Monoclinic ScInZnSe3 from first principles

The starting structure is a calculated one from the Open Quantum Materials Database.

How was it computed?
Structure relaxed by r2SCAN in the program VASP. Also run on that structure: the hybrid HSE06 (VASP). Relaxed separately: PBEsol (GPAW).

Computing times, on virtual CPUs of a shared AMD EPYC server
Method | k-points | One run
r2SCAN (VASP) | 4×7×3 | not given
r2SCAN (GPAW) | 4×7×3 | 21 min on 8 CPUs
PBEsol (GPAW) | 4×7×3 | 6.7 min on 8 CPUs
TPSS (VASP) | 4×7×3 | not given
TASK (VASP) | 4×7×3 | not given
HSEsol (VASP) | 2×4×2 | not given
HSE06 (VASP) | 2×4×2 | not given
One run is the wall time to compute the 12-atom cell from scratch, at fixed geometry with those k-points, plus any analysis of its bands, orbitals and charges, which differs between methods. Semilocal runs correct the energies, forces and stresses of HSEsol (VASP) and HSE06 (VASP) for a coarse k-mesh, and a single run's time leaves them out.

The HSE06 k-mesh is coarse, which can put its gap about 0.05 eV off.

Where are the atoms?
The crystal is monoclinic (P21/m). Its primitive cell in POSCAR format:
ScInZnSe3
1.0
7.994 0 -0.0928
0 3.9324 0
-3.7518 0 9.9363
Sc Zn Se In
2 2 6 2
Direct
0.6879 0.75 0.6403
0.3121 0.25 0.3597
0.0726 0.75 0.1102
0.9274 0.25 0.8898
0.0681 0.75 0.3368
0.9319 0.25 0.6632
0.5571 0.75 0.3713
0.4429 0.25 0.6287
0.7627 0.75 0.9269
0.2373 0.25 0.0731
0.2848 0.75 0.7838
0.7152 0.25 0.2162

Zn has 4 Se at 2.42 to 2.53 Å.

What does the calculation predict?
Property | Method and value
Band gap (eV) | r2SCAN gives 1.15, HSE06 gives 1.54, PBEsol gives 0.67
Formation energy (eV/atom) | r2SCAN gives −1.138, PBEsol gives −0.952
Volume per atom (Å³) | r2SCAN gives 25.92, PBEsol gives 24.35
Harmonic-mean electron mass (m_e) | r2SCAN gives 0.740, HSE06 gives 0.630
Harmonic-mean hole mass (m_e) | r2SCAN gives 0.55, HSE06 gives 0.55

In r2SCAN the gap is indirect; the valence edge is mainly Se p and In s; the conduction edge is mainly Sc d. TASK in the program VASP disagrees on the harmonic-mean electron mass, giving 0.958 m_e. Local-orbital PBEsol in the program SIESTA has no result, as it relaxes the crystal to another structure. The machine-learned potential SevenNet-l3i5 has no result, as it relaxes the parent to another structure.